Relaxed structures: Hf3VCN3

Biaxial strain was applied to Hf3VCN3 in the (001) plane. Positive strain is tensile. The atoms and the rest of the lattice relaxed, so that the only stress is the imposed one.

Hf3VCN3 (I4mm), relaxed in PBE (VASP) (doubtful):
{"group": "I4mm", "cell": {"a": 4.487, "c": 8.993}, "sites": [["C", "2a", 0, 0, 0.7485], ["Hf", "2a", 0, 0, 0.9925], ["Hf", "4b", 0, 0.5, 0.2476], ["N", "2a", 0, 0, 0.2467], ["N", "4b", 0, 0.5, 0.4996], ["V", "2a", 0, 0, 0.5178]]}

Hf3VCN3 (I4mm), -1% biaxial strain in the (001) plane, relaxed in PBE (VASP) (doubtful):
{"group": "I4mm", "cell": {"a": 4.442, "c": 9.044}, "sites": [["C", "2a", 0, 0, 0.7492], ["Hf", "2a", 0, 0, 0.9919], ["Hf", "4b", 0, 0.5, 0.2473], ["N", "2a", 0, 0, 0.2456], ["N", "4b", 0, 0.5, 0.4996], ["V", "2a", 0, 0, 0.5194]]}

Hf3VCN3 (I4mm), -0.5% biaxial strain in the (001) plane, relaxed in PBE (VASP) (doubtful):
{"group": "I4mm", "cell": {"a": 4.465, "c": 9.018}, "sites": [["C", "2a", 0, 0, 0.7488], ["Hf", "2a", 0, 0, 0.9922], ["Hf", "4b", 0, 0.5, 0.2475], ["N", "2a", 0, 0, 0.2462], ["N", "4b", 0, 0.5, 0.4996], ["V", "2a", 0, 0, 0.5186]]}

Hf3VCN3 (I4mm), +0.5% biaxial strain in the (001) plane, relaxed in PBE (VASP) (doubtful):
{"group": "I4mm", "cell": {"a": 4.51, "c": 8.969}, "sites": [["C", "2a", 0, 0, 0.7482], ["Hf", "2a", 0, 0, 0.9928], ["Hf", "4b", 0, 0.5, 0.2478], ["N", "2a", 0, 0, 0.2472], ["N", "4b", 0, 0.5, 0.4996], ["V", "2a", 0, 0, 0.517]]}

Hf3VCN3 (I4mm), +1% biaxial strain in the (001) plane, relaxed in PBE (VASP) (doubtful):
{"group": "I4mm", "cell": {"a": 4.532, "c": 8.947}, "sites": [["C", "2a", 0, 0, 0.7479], ["Hf", "2a", 0, 0, 0.9931], ["Hf", "4b", 0, 0.5, 0.2479], ["N", "2a", 0, 0, 0.2477], ["N", "4b", 0, 0.5, 0.4997], ["V", "2a", 0, 0, 0.5162]]}

Hf3VCN3 (I4mm), +1% biaxial strain in the (001) plane, other dimensions held, relaxed in PBE (VASP) (doubtful):
{"group": "I4mm", "cell": {"a": 4.532, "c": 8.993}, "sites": [["C", "2a", 0, 0, 0.7482], ["Hf", "2a", 0, 0, 0.9927], ["Hf", "4b", 0, 0.5, 0.2477], ["N", "2a", 0, 0, 0.2469], ["N", "4b", 0, 0.5, 0.4997], ["V", "2a", 0, 0, 0.5174]]}
